Orthorhombic CuGaAsBr from first principles

The starting structure is that of CuGaS2 (I-42d), with S replaced by equal parts of As and Br in one ordered arrangement.

Method
Structure relaxed by PBE in the program Quantum ESPRESSO. Also run on that structure: the hybrid HSE06 (VASP). Relaxed separately: the machine-learned potential MACE-MPA-0.

Computing times, on virtual CPUs of a shared server
Method | k-points | One run
PBE (Quantum ESPRESSO) | 6×6×6 | 2.7 min on 8 CPUs
rSCAN (GPAW) | 6×6×6 | not given
HSE06 (VASP) | 3×3×3 | not given
MACE-MPA-0 | n/a | under 1 s on 1 CPU
One run is the wall time to compute the 8-atom cell from scratch, at fixed geometry with those k-points, plus any analysis of its bands, orbitals and charges, which differs between methods.

The formation energy's elemental references include the Br2 molecule.

Structure
The crystal is orthorhombic (I212121). Its primitive cell in JSON:
{"lattice_angstrom": [[-2.9092, -2.9711, 5.6906], [2.9092, 2.9711, 5.6906], [-2.9092, 2.9711, -5.6906]], "species": ["Cu", "Cu", "Ga", "Ga", "As", "As", "Br", "Br"], "fractional": [[0.8657, 0.6157, 0.25], [0.6343, 0.8843, 0.75], [0.1644, 0.4144, 0.75], [0.3356, 0.0856, 0.25], [0.5332, 0.25, 0.7832], [0.9668, 0.75, 0.7168], [0.25, 0.49, 0.24], [0.75, 0.01, 0.26]]}

Ga has 2 As at 2.42 and 2 Br at 2.77 Å; Cu has 2 As at 2.35 and 2 Br at 2.62 Å.

Stability
At 0 K, MACE-MPA-0 finds it unstable against strain.

Properties
Property | PBE | HSE06 | MACE-MPA-0
Band gap (eV) | 0.07 | 1.03 | n/a
Formation energy (eV/atom) | −0.232 | n/a | −0.263
Volume per atom (Å³) | 24.59 | n/a | 24.78